Ba2FeSnO6 (Fm-3m)

This crystal was modelled from Sr2FeSnO6 (P4/mmm) by replacing Sr by Ba, then relaxing it anew from a structure of space group Fm-3m.

Method
We optimised the atoms and lattice with plane-wave PBEsol in VASP, keeping the symmetry. For comparison we relaxed it with the machine-learned potential PET-OMat-S.

Computing times, on virtual CPUs of a shared server
Method | k-points | One run
PBEsol (VASP) | 7×7×7 | 2.5 min on 2 CPUs
PET-OMat-S | n/a | under 1 s on 1 CPU
One run is the wall time to compute the 10-atom cell from scratch, at fixed geometry with those k-points, plus any analysis of its bands, orbitals and charges, which differs between methods.

The density of states is a broadened average over interpolated bands, and can be 20% or more from the value at the Fermi level itself. The orbitals' densities at the program's own Fermi level add up to more than the PBEsol density of states. Two such values in three are over 10% too low, and some by half. PBEsol often misses the gap of magnetic compounds like this one. Bulk Ba2FeSnO6 (Fm-3m) was computed with parallel spins. At its relaxed geometry under PBEsol, one antiparallel start ends about 60 meV per magnetic atom higher, and no other order was tried.

Structure
data_Ba2FeSnO6
_symmetry_space_group_name_H-M 'Fm-3m'
_symmetry_Int_Tables_number 225
_cell_length_a 8.066
_cell_length_b 8.066
_cell_length_c 8.066
_cell_angle_alpha 90
_cell_angle_beta 90
_cell_angle_gamma 90
loop_
_atom_site_label
_atom_site_fract_x
_atom_site_fract_y
_atom_site_fract_z
O1 0 0 0.2416
Fe1 0 0 0
Ba1 0.25 0.25 0.25
Sn1 0 0 0.5

Properties
Property | PBEsol | PET-OMat-S
Formation energy (eV/atom) | −2.110 | n/a
Spin moment per atom (μB) | 0.40 | n/a
Volume per atom (Å³) | 13.12 | 14.06
Bulk modulus (GPa) | n/a | 111
Density of states at E_F (states/eV per atom) | 0.17 | n/a

It has no band gap in PBEsol, and the states at the Fermi level are mainly Fe d and O p.

Stability
At 0 K, PET-OMat-S finds no imaginary vibration in a supercell of 80 atoms. In PBEsol another structure, of space group Cmmm, lies 23 meV/atom lower.